Relaxed structures: Mo3Sn

Films of Mo3Sn with (0001) faces were cut to different thicknesses. Each has the bulk's composition, and bare surfaces. The in-plane lattice was held at the bulk's, and all atoms relaxed.

The (0001) surface of Mo3Sn (P63/mmc), 4.7 Å film, relaxed in PBEsol (GPAW):
8
Lattice="5.7003 0 0 -2.8502 4.9366 0 0 0 15.3331" pbc="T T F"
Sn 2.85 1.646 6.14
Mo 0 1.557 6.632
Mo -1.502 4.158 6.632
Mo 1.502 4.158 6.632
Mo 1.348 0.778 8.701
Mo 4.352 0.778 8.701
Mo 2.85 3.38 8.701
Sn 0 3.291 9.193

The (0001) surface of Mo3Sn (P63/mmc), 7.0 Å film, relaxed in PBEsol (GPAW):
12
Lattice="5.7003 0 0 -2.8502 4.9366 0 0 0 17.6661" pbc="T T F"
Sn 2.85 1.646 6.231
Mo 0 1.435 6.571
Mo -1.607 4.219 6.571
Mo 1.607 4.219 6.571
Mo 1.395 0.805 8.833
Mo 4.306 0.805 8.833
Sn 0 3.291 8.833
Mo 2.85 3.326 8.833
Mo 0 1.435 11.095
Mo -1.607 4.219 11.095
Mo 1.607 4.219 11.095
Sn 2.85 1.646 11.435

The (0001) surface of Mo3Sn (P63/mmc), 9.3 Å film, relaxed in PBEsol (GPAW):
16
Lattice="5.7003 0 0 -2.8502 4.9366 0 0 0 19.9992" pbc="T T F"
Sn 2.85 1.646 6.193
Mo 0 1.462 6.603
Mo -1.584 4.205 6.603
Mo 1.584 4.205 6.603
Mo 1.369 0.79 8.779
Mo 4.332 0.79 8.779
Mo 2.85 3.356 8.779
Sn 0 3.291 8.863
Sn 2.85 1.646 11.136
Mo 0 1.58 11.221
Mo -1.481 4.146 11.221
Mo 1.481 4.146 11.221
Mo 1.266 0.731 13.396
Mo 4.434 0.731 13.396
Mo 2.85 3.474 13.396
Sn 0 3.291 13.806
